Relaxed structures: WHfV2O8

In WHfV2O8, the spins of the V atoms were started parallel, alternating in sign from one plane of V to the next, or absent. Indices refer to the conventional cell of the ordered crystal (Cmmm). The atoms, the lattice and the sizes of the moments relaxed in each state.

WHfV2O8 (Cmmm), spins ferromagnetic, relaxed in LDA (VASP):
{"group": "Cmmm", "cell": {"a": 6.53, "b": 6.581, "c": 5.91}, "sites": [["Hf", "2c", 0, 0.5, 0.5], ["O", "4g", 0.2032, 0, 0], ["O", "4h", 0.1857, 0, 0.5], ["O", "8n", 0, 0.2941, 0.2358], ["V", "4k", 0, 0, 0.2448], ["W", "2b", 0, 0.5, 0]]}

WHfV2O8 (started in Cmmm), spins alternating (001) planes, relaxed in LDA (VASP):
{"group": "Cmm2", "cell": {"a": 6.531, "b": 6.564, "c": 5.9}, "sites": [["Hf", "2b", 0, 0.5, 0.5], ["O", "4d", 0.1883, 0, 0.5], ["O", "4d", 0.2012, 0, 0.0001], ["O", "4e", 0, 0.2927, 0.765], ["O", "4e", 0, 0.2928, 0.2351], ["V", "2a", 0, 0, 0.2481], ["V", "2a", 0, 0, 0.7518], ["W", "2b", 0, 0.5, 0]]}

WHfV2O8 (Cmmm), no spin, relaxed in LDA (VASP):
{"group": "Cmmm", "cell": {"a": 6.564, "b": 6.598, "c": 5.81}, "sites": [["Hf", "2c", 0, 0.5, 0.5], ["O", "4g", 0.2034, 0, 0], ["O", "4h", 0.1874, 0, 0.5], ["O", "8n", 0, 0.2892, 0.2346], ["V", "4k", 0, 0, 0.2446], ["W", "2b", 0, 0.5, 0]]}
